Orthorhombic BaCaZnSb2 from first principles

This crystal was derived from BaCaZnBi2 (Cmc21) by replacing Bi by Sb.

r2SCAN: meta-GGA DFT (our DFT code), gave the structure
HSE06: hybrid DFT (our DFT code), at the r2SCAN geometry

Computing times, on virtual CPUs of a shared AMD EPYC server
Method | k-points | One run
r2SCAN (our DFT code) | 5×4×5 | 2.1 min on 1 CPU
SCAN (VASP) | 5×4×5 | not given
Hartree-Fock (VASP) | 3×2×3 | not given
HSE06 (our DFT code) | 3×2×3 | 86 s on 1 CPU
One run is the wall time to compute the 10-atom cell from scratch, at fixed geometry with those k-points, plus any analysis of its bands, orbitals and charges, which differs between methods.

Spin-orbit coupling is left out of the properties listed below, though the crystal holds Sb. For the thermal conductivity, force constants were fitted to randomly displaced supercells, with k-meshes of their own, for the phonons' Boltzmann equation with three-phonon, four-phonon and isotope scattering. The crystal is perfect, ordered and at its 0 K volume, and conduction and scattering by electrons are left out. With r2SCAN or PBEsol, half of about 90 measured crystals came within a fifth and nine in ten within a factor of 2, not counting the softest and most anharmonic, for which no value is given. Heat that tunnels between modes is added, by Wigner's formula. A random alloy can conduct several times less than an ordered one, and tens of times less if its masses differ widely. A learned potential lacks long-range dipole forces, and is typically 10 to 25% from DFT.

data_BaCaZnSb2
_symmetry_space_group_name_H-M 'Cmc21'
_symmetry_Int_Tables_number 36
_cell_length_a 4.661
_cell_length_b 18.326
_cell_length_c 7.412
_cell_angle_alpha 90
_cell_angle_beta 90
_cell_angle_gamma 90
loop_
_atom_site_label
_atom_site_fract_x
_atom_site_fract_y
_atom_site_fract_z
Ca1 0 0.0168 0.7083
Zn1 0 0.5875 0.3632
Ba1 0 0.2018 0.9896
Sb1 0 0.1569 0.4609
Sb2 0 0.4412 0.4882

Band gap (eV): r2SCAN gives 0.41, HSE06 gives 0.58
Formation energy (eV/atom): r2SCAN gives −1.044
Volume per atom (Å³): r2SCAN gives 31.65
Mean lattice thermal conductivity at 300 K (W/(m K)): r2SCAN gives 1.81

In r2SCAN the gap is indirect; the valence edge is mainly Sb p. Hartree-Fock typically makes a semiconductor's gap 5.9 eV too wide. Hartree-Fock in the program VASP disagrees on the band gap, giving 5.24 eV. Local-orbital PBEsol in the program CP2K disagrees on the band gap, giving 0.00 eV.

At 0 K, r2SCAN finds no imaginary vibration at the zone centre.